Relaxed structures: MoTlOI4

One point defect at a time was put into MoTlOI4: I vacancy (site 2 of 2); I-on-Tl antisite. The perfect cell has 28 atoms. Its lattice was held, and the atoms relaxed.

MoTlOI4 (P1), spin-polarized, not the ground state, relaxed in r2SCAN+rVV10:
28
Lattice="-7.1376 -6.0212 -0.0359 -4.6681 2.0071 -7.8411 2.4695 -8.0282 -7.8052" pbc="T T T"
I -4.749 -8.119 -14.134
I -8.187 -10.135 -13.057
Mo -3.434 -7.751 -11.744
O -3.434 -6.037 -11.745
Mo -3.434 -3.737 -11.744
O -3.434 -2.023 -11.745
I -5.817 -12.14 -10.466
I -5.817 -8.126 -10.466
I -5.817 -4.112 -10.466
I -2.118 -8.109 -9.353
I -9.255 -6.102 -9.388
I -2.118 -4.095 -9.353
Tl -4.668 -10.117 -7.84
Tl -4.668 -6.102 -7.84
Tl -4.668 -2.088 -7.84
Tl -4.668 1.926 -7.84
I -7.219 -8.119 -6.329
I -0.081 -6.112 -6.293
I -7.219 -4.105 -6.329
I -3.519 -8.128 -5.216
I -3.519 -4.114 -5.216
I -3.519 -0.1 -5.216
Mo -5.903 -7.751 -3.939
O -5.903 -6.037 -3.94
Mo -5.903 -3.737 -3.939
O -5.903 -2.023 -3.94
I -1.149 -2.105 -2.625
I -4.587 -4.095 -1.547

MoTlOI4 (P1), spin-polarized, not the ground state, relaxed in rVV10:
28
Lattice="-7.1433 -5.936 0.0026 -4.629 1.9787 -7.9513 2.5143 -7.9147 -7.9539" pbc="T T T"
I -4.711 -8 -14.368
I -8.086 -9.977 -13.233
Mo -3.372 -7.709 -11.929
O -3.372 -5.94 -11.93
Mo -3.372 -3.752 -11.929
I -5.8 -11.951 -10.62
I -5.8 -7.994 -10.62
I -5.8 -4.037 -10.62
I -2.033 -7.985 -9.489
I -9.176 -6.006 -9.486
I -2.033 -4.028 -9.489
Tl -4.629 -9.964 -7.95
Tl -4.629 -6.007 -7.95
Tl -4.629 -2.049 -7.95
Tl -4.629 1.908 -7.95
I -7.226 -8 -6.414
I -0.082 -6.022 -6.416
I -7.226 -4.043 -6.414
I -3.457 -7.998 -5.282
I -3.457 -4.041 -5.282
I -3.457 -0.083 -5.282
Mo -5.886 -7.709 -3.975
O -5.887 -5.94 -3.976
O 1.257 -3.961 -3.979
Mo -5.886 -3.752 -3.975
O -5.887 -1.982 -3.976
I -1.171 -2.058 -2.669
I -4.547 -4.028 -1.535

A neutral I vacancy (site 2 of 2) in MoTlOI4 (P1), 28-atom cell, spin-polarized, not the ground state, relaxed in r2SCAN+rVV10:
27
Lattice="-7.1376 -6.0212 -0.0359 -4.6681 2.0071 -7.8411 2.4695 -8.0282 -7.8052" pbc="T T T"
I -4.716 -8.121 -14.123
I -8.179 -10.127 -13.036
O -10.544 -7.977 -11.752
Mo -3.426 -7.84 -11.713
O -3.403 -6.136 -11.683
Mo -3.405 -3.67 -11.716
I -5.828 -8.171 -10.453
I -5.762 -12.181 -10.409
I -5.764 -4.094 -10.433
I -2.142 -8.317 -9.309
I -9.237 -5.782 -9.344
I -2.073 -4.1 -9.344
Tl -4.638 -6.141 -7.856
Tl -4.449 -2.026 -7.859
Tl -4.817 -10.054 -7.755
Tl -4.733 1.871 -7.741
I -7.316 -3.999 -6.547
I -7.236 -8.046 -6.392
I -0.081 -6.121 -6.229
I -3.509 -8.102 -5.187
I -3.536 -4.145 -5.186
I -3.489 -0.143 -5.161
Mo -6.066 -3.897 -4.234
O -5.962 -5.922 -4.042
O -5.945 -2.169 -4.003
Mo -5.906 -7.726 -3.945
I -1.132 -2.091 -2.601

A neutral I vacancy (site 2 of 2) in MoTlOI4 (P1), 28-atom cell, spin-polarized, not the ground state, relaxed in rVV10:
27
Lattice="-7.1433 -5.936 0.0026 -4.629 1.9787 -7.9513 2.5143 -7.9147 -7.9539" pbc="T T T"
Tl -2.175 -6.035 -15.82
I -4.678 -7.99 -14.356
I -8.075 -9.96 -13.223
O -10.492 -7.877 -11.893
Mo -3.374 -7.762 -11.905
O -3.345 -6.002 -11.872
Mo -3.346 -3.719 -11.898
I -5.747 -11.982 -10.579
I -5.809 -8.012 -10.604
I -5.753 -4.02 -10.576
I -2.061 -8.206 -9.453
I -1.977 -4.039 -9.469
I -9.166 -5.699 -9.44
Tl -4.546 -6.04 -7.975
Tl -4.39 -1.995 -7.975
Tl -4.761 -9.923 -7.877
I -7.3 -3.952 -6.62
I -7.236 -7.946 -6.464
I -0.091 -6.035 -6.36
I -3.45 -7.982 -5.246
I -3.485 -4.064 -5.225
I -3.436 -0.106 -5.229
Mo -6.054 -3.865 -4.268
O -5.949 -5.866 -4.067
Mo -5.894 -7.723 -3.974
O -5.94 -2.086 -4.046
I -1.166 -2.061 -2.639

A neutral I-on-Tl antisite in MoTlOI4 (P1), 28-atom cell, spin-polarized, not the ground state, relaxed in r2SCAN+rVV10:
28
Lattice="-7.1376 -6.0212 -0.0359 -4.6681 2.0071 -7.8411 2.4695 -8.0282 -7.8052" pbc="T T T"
I -9.31 -12.03 -15.66
I -4.875 -8.195 -14.044
I -8.243 -10.208 -12.957
Mo -3.502 -7.773 -11.733
O -3.514 -6.058 -11.712
Mo -3.474 -3.737 -11.738
I -5.715 -12.225 -10.463
I -5.859 -8.198 -10.399
I -5.843 -4.079 -10.412
I -9.195 -6.153 -9.466
I -2.138 -8.111 -9.345
I -2.185 -4.091 -9.306
Tl -4.733 -1.949 -7.865
Tl -4.6 -10.194 -7.821
Tl -4.681 -6.104 -7.845
I -7.164 -8.131 -6.369
I -7.207 -4.11 -6.336
I -0.16 -6.062 -6.203
I -3.473 -8.153 -5.263
I -3.505 -4.056 -5.313
I -3.598 -0.049 -5.214
O -5.897 -10.051 -3.955
Mo -5.851 -7.759 -3.96
O -5.83 -6.042 -3.974
Mo -5.851 -3.742 -3.939
O -5.907 -2.027 -3.927
I -1.108 -2.058 -2.705
I -4.426 -4.024 -1.662

A neutral I-on-Tl antisite in MoTlOI4 (P1), 28-atom cell, spin-polarized, not the ground state, relaxed in rVV10:
28
Lattice="-7.1433 -5.936 0.0026 -4.629 1.9787 -7.9513 2.5143 -7.9147 -7.9539" pbc="T T T"
I -9.238 -11.849 -15.889
I -4.825 -8.042 -14.256
I -8.1 -10.03 -13.056
O -3.378 -9.904 -11.918
Mo -3.411 -7.727 -11.904
O -3.417 -5.958 -11.869
Mo -3.381 -3.753 -11.905
I -5.716 -12.019 -10.664
I -5.817 -4.01 -10.568
I -5.819 -8.052 -10.528
I -9.175 -6.014 -9.564
I -2.024 -7.998 -9.463
I -2.103 -4.002 -9.402
Tl -4.637 -6.009 -7.951
Tl -4.729 -1.883 -7.986
Tl -4.527 -10.074 -7.925
I -7.171 -8.031 -6.487
I -7.226 -4.035 -6.45
I -0.093 -6.019 -6.309
I -3.459 -3.984 -5.395
I -3.423 -8.021 -5.319
I -3.531 -0.042 -5.268
O -5.878 -9.897 -3.986
Mo -5.869 -7.719 -4.01
O -5.848 -5.947 -4.038
Mo -5.861 -3.759 -3.988
I -1.17 -2.03 -2.813
I -4.416 -4 -1.676
